Relaxed structures: Sr2AgZn

In Sr2AgZn, every Zn atom was replaced by Mg, Cd or Hg. Each began in the structure of Sr2AgZn, and the atoms and the lattice relaxed within its symmetry.

Sr2AgZn (Amm2), relaxed in HSE06 (our DFT code):
{"group": "Amm2", "cell": {"a": 4.768, "b": 4.562, "c": 12.076}, "sites": [["Ag", "2a", 0, 0, 0.7025], ["Sr", "2a", 0, 0, 0.0013], ["Sr", "2b", 0.5, 0, 0.2849], ["Zn", "2b", 0.5, 0, 0.5816]]}

Sr2AgZn (Amm2), relaxed in rev-vdW-DF2 (CP2K):
{"group": "Amm2", "cell": {"a": 4.601, "b": 4.556, "c": 11.995}, "sites": [["Ag", "2a", 0, 0, 0.7069], ["Sr", "2a", 0, 0, 0.0005], ["Sr", "2b", 0.5, 0, 0.2846], ["Zn", "2b", 0.5, 0, 0.5783]]}

Sr2AgMg (Amm2), relaxed in HSE06 (our DFT code):
{"group": "Amm2", "cell": {"a": 4.751, "b": 4.82, "c": 12.716}, "sites": [["Ag", "2a", 0, 0, 0.2933], ["Mg", "2b", 0.5, 0, 0.4178], ["Sr", "2a", 0, 0, 0.0049], ["Sr", "2b", 0.5, 0, 0.7137]]}

Sr2AgCd (Amm2), relaxed in PBEsol (our DFT code):
{"group": "Amm2", "cell": {"a": 4.716, "b": 4.521, "c": 12.078}, "sites": [["Ag", "2a", 0, 0, 0.7108], ["Cd", "2b", 0.5, 0, 0.5753], ["Sr", "2a", 0, 0, 0.9992], ["Sr", "2b", 0.5, 0, 0.2849]]}

Sr2AgCd (Amm2), relaxed in HSE06 (our DFT code):
{"group": "Amm2", "cell": {"a": 4.969, "b": 4.564, "c": 12.282}, "sites": [["Ag", "2a", 0, 0, 0.7082], ["Cd", "2b", 0.5, 0, 0.5759], ["Sr", "2a", 0, 0, 0.0007], ["Sr", "2b", 0.5, 0, 0.2854]]}

Sr2AgHg (Amm2), relaxed in PBEsol (our DFT code):
{"group": "Amm2", "cell": {"a": 4.861, "b": 4.309, "c": 11.909}, "sites": [["Ag", "2a", 0, 0, 0.714], ["Hg", "2b", 0.5, 0, 0.5706], ["Sr", "2a", 0, 0, 0.0017], ["Sr", "2b", 0.5, 0, 0.2839]]}

Sr2AgHg (Amm2), relaxed in HSE06 (our DFT code):
{"group": "Amm2", "cell": {"a": 4.951, "b": 4.481, "c": 12.169}, "sites": [["Ag", "2a", 0, 0, 0.7136], ["Hg", "2b", 0.5, 0, 0.5706], ["Sr", "2a", 0, 0, 0.0023], ["Sr", "2b", 0.5, 0, 0.2838]]}

Sr2AgHg (Amm2), relaxed in rev-vdW-DF2 (CP2K):
{"group": "Amm2", "cell": {"a": 4.943, "b": 4.353, "c": 12.091}, "sites": [["Ag", "2a", 0, 0, 0.7179], ["Hg", "2b", 0.5, 0, 0.5673], ["Sr", "2a", 0, 0, 0.0023], ["Sr", "2b", 0.5, 0, 0.2828]]}

Sr2AgCd (Amm2), held on the lattice of Sr2AgZn, relaxed in r2SCAN (our DFT code):
{"group": "Amm2", "cell": {"a": 4.576, "b": 4.621, "c": 11.971}, "sites": [["Ag", "2a", 0, 0, 0.2861], ["Cd", "2b", 0.5, 0, 0.4261], ["Sr", "2a", 0, 0, 0.0025], ["Sr", "2b", 0.5, 0, 0.715]]}

Sr2AgCd (Amm2), held on the lattice of Sr2AgZn, relaxed in PBEsol (our DFT code):
{"group": "Amm2", "cell": {"a": 4.508, "b": 4.542, "c": 11.82}, "sites": [["Ag", "2a", 0, 0, 0.2852], ["Cd", "2b", 0.5, 0, 0.4268], ["Sr", "2a", 0, 0, 0.0027], ["Sr", "2b", 0.5, 0, 0.715]]}

Sr2AgCd (Amm2), held on the lattice of Sr2AgZn, relaxed in HSE06 (our DFT code):
{"group": "Amm2", "cell": {"a": 4.768, "b": 4.562, "c": 12.076}, "sites": [["Ag", "2a", 0, 0, 0.7115], ["Cd", "2b", 0.5, 0, 0.5745], ["Sr", "2a", 0, 0, 0.9986], ["Sr", "2b", 0.5, 0, 0.2857]]}
